Tetragonal AgCrRh2 from first principles

This crystal was built from MgCrRh2 (P4/mmm) by replacing Mg by Ag.

We optimised the atoms and lattice with plane-wave r2SCAN in our DFT code, keeping the symmetry. For comparison we relaxed it with PBEsol (our DFT code), the machine-learned potential PET-OMat-S and r2SCAN-L (VASP).

Computing times, on virtual CPUs of a shared AMD EPYC server
Method | k-points | One run
r2SCAN (our DFT code) | 13×13×6 | 65 s on 1 CPU
PBEsol (our DFT code) | 13×13×6 | 27 s on 1 CPU
r2SCAN+SOC (VASP) | 13×13×6 | not given
r2SCAN-L (VASP) | 13×13×6 | not given
RPA@PBEsol (VASP) | n/a | not given
PET-OMat-S | n/a | under 1 s on 1 CPU
PBEsol+DMFT (w2dynamics) | 22×22×8 | not given
One run is the wall time to compute the 4-atom cell from scratch, at fixed geometry with those k-points, plus any analysis of its bands, orbitals and charges, which differs between methods. The RPA's time for a cell covers about twenty starts of its program, on the primitive cell and several k-meshes, which count as one run. DMFT's k-points and times are for primitive cells, which can have fewer atoms, and one run covers its bands and all the iterations of its loop.

The cell's proportions changed by 31% as it relaxed. The properties listed below are for a state with no moment on Cr. The Fermi velocity is from interpolated bands, which at times puts it 10 to 20% too low. r2SCAN-L is an orbital-free form of r2SCAN, which takes the density's Laplacian in place of the kinetic energy density. The density of states is a broadened average over interpolated bands, and can be 20% or more from the value at the Fermi level itself. A review of the runs doubts the bulk modulus, shear modulus, volume per atom, density of states and formation energy from r2SCAN (our DFT code) and r2SCAN+SOC (VASP), as a missing or small moment may come from starting with too little spin, or none.

Property | r2SCAN | PBEsol | PET-OMat-S | r2SCAN-L
Formation energy (eV/atom) | 0.112 | 0.040 | 0.025 | 0.074
Volume per atom (Å³) | 14.04 | 13.74 | 14.37 | 14.29
Bulk modulus (GPa) | 198 | 215 | 168 | n/a
Density of states at E_F (states/eV per atom) | 0.96 | 1.02 | n/a | 1.05
Shear modulus (GPa) | 77 | 86 | 70 | n/a
Debye temperature from elasticity (K) | 369 | 388 | 352 | n/a
Highest phonon at Γ (cm⁻¹) | n/a | 269 | 259 | n/a
Mean Fermi velocity (10⁵ m/s) | 4.2 | 4.1 | n/a | 3.9

It has no band gap in r2SCAN, and the states at the Fermi level are mainly Cr d and Rh d. LDA in the program VASP has no result, as it relaxes the parent to another structure. Dynamical mean-field theory (PBEsol+DMFT in w2dynamics; U = 4.5 eV and J = 0.7 eV on Cr d; U = 4.5 eV and J = 0.67 eV on Rh d) describes the paramagnet at 600 K. Such results depend on U and J. The paramagnet is a Fermi liquid. It has a mass enhancement of 1.4 and unscreened d moments of up to 0.8 μB.

At 0 K, PBEsol finds no imaginary vibration at the zone centre. In r2SCAN it is unstable against its elements. The RPA's numerical error is about 5 meV per atom in a crystal with a clear gap and 15 in one without (40 in a magnetic metal), or at times three times that, so it doesn't resolve smaller differences. Its formation energies count from magnetic elements whose own energies can be 0.1 to 0.2 eV per atom off. In RPA@PBEsol (VASP), at the r2SCAN geometry and so with some strain energy, this crystal's formation energy from the elements is 0.024 eV/atom.

The crystal is tetragonal (P4/mmm). Its primitive cell in POSCAR format:
AgCrRh2
1.0
2.7068 0 0
0 2.7068 0
0 0 7.6635
Ag Cr Rh
1 1 2
Direct
0 0 0
0 0 0.5
0.5 0.5 0.2829
0.5 0.5 0.7171